Relaxed structures: Ga2AlN3

One point defect at a time was put into Ga2AlN3: Al vacancy (site 1 of 2); Al vacancy (site 2 of 2); Ga vacancy (site 1 of 4). The perfect cell has 48 atoms. Its lattice was held, and the atoms relaxed.

Ga2AlN3 (P3m1), relaxed in PBEsol (VASP):
{"group": "P3m1", "cell": {"a": 3.158, "c": 15.367}, "sites": [["Al", "1a", 0, 0, 0.1648], ["Al", "1c", "2/3", "1/3", 0.0034], ["Ga", "1a", 0, 0, 0.4992], ["Ga", "1a", 0, 0, 0.8375], ["Ga", "1c", "2/3", "1/3", 0.3298], ["Ga", "1c", "2/3", "1/3", 0.6684], ["N", "1a", 0, 0, 0.0414], ["N", "1a", 0, 0, 0.3719], ["N", "1a", 0, 0, 0.7102], ["N", "1c", "2/3", "1/3", 0.2023], ["N", "1c", "2/3", "1/3", 0.5411], ["N", "1c", "2/3", "1/3", 0.88]]}

A neutral Al vacancy (site 2 of 2) in Ga2AlN3 (P3m1), 48-atom cell, spin-polarized, relaxed in PBEsol (VASP):
{"group": "P3m1", "cell": {"a": 6.317, "c": 15.367}, "sites": [["Al", "1a", 0, 0, 0.8344], ["Al", "3d", 0.3283, 0.1641, 0.9989], ["Al", "3d", 0.5009, 0.0018, 0.8347], ["Ga", "1a", 0, 0, 0.1646], ["Ga", "1a", 0, 0, 0.5], ["Ga", "1b", "1/3", "2/3", 0.3305], ["Ga", "1b", "1/3", "2/3", 0.671], ["Ga", "3d", 0.0009, 0.5004, 0.5007], ["Ga", "3d", 0.3327, 0.1663, 0.6693], ["Ga", "3d", 0.3339, 0.1669, 0.3318], ["Ga", "3d", 0.5004, 0.0007, 0.1613], ["N", "1a", 0, 0, 0.2914], ["N", "1a", 0, 0, 0.6262], ["N", "1a", 0, 0, 0.9587], ["N", "1b", "1/3", "2/3", 0.1321], ["N", "1b", "1/3", "2/3", 0.458], ["N", "1b", "1/3", "2/3", 0.7986], ["N", "3d", 0.0007, 0.5003, 0.6273], ["N", "3d", 0.3313, 0.1657, 0.1219], ["N", "3d", 0.3316, 0.1658, 0.7953], ["N", "3d", 0.3338, 0.1669, 0.4588], ["N", "3d", 0.5006, 0.0011, 0.2904], ["N", "3d", 0.5198, 0.0396, 0.9555]]}

A neutral Ga vacancy (site 1 of 4) in Ga2AlN3 (P3m1), 48-atom cell, spin-polarized, relaxed in PBEsol (VASP):
{"group": "P3m1", "cell": {"a": 6.317, "c": 15.367}, "sites": [["Al", "1a", 0, 0, 0.8355], ["Al", "1b", "1/3", "2/3", 0.9956], ["Al", "3d", 0.0006, 0.5003, 0.8342], ["Al", "3d", 0.335, 0.1675, 0.9957], ["Ga", "1a", 0, 0, 0.5], ["Ga", "1b", "1/3", "2/3", 0.3332], ["Ga", "1b", "1/3", "2/3", 0.6695], ["Ga", "3d", 0, 0.5, 0.5012], ["Ga", "3d", 0.0047, 0.5023, 0.164], ["Ga", "3d", 0.3326, 0.1663, 0.67], ["Ga", "3d", 0.3377, 0.1689, 0.3311], ["N", "1a", 0, 0, 0.3053], ["N", "1a", 0, 0, 0.6273], ["N", "1a", 0, 0, 0.9593], ["N", "1b", "1/3", "2/3", 0.1197], ["N", "1b", "1/3", "2/3", 0.46], ["N", "1b", "1/3", "2/3", 0.7962], ["N", "3d", 0.0017, 0.5009, 0.9567], ["N", "3d", 0.0017, 0.5009, 0.2907], ["N", "3d", 0.3328, 0.1664, 0.7971], ["N", "3d", 0.3346, 0.1673, 0.4594], ["N", "3d", 0.3639, 0.182, 0.1172], ["N", "3d", 0.5002, 0.0003, 0.628]]}
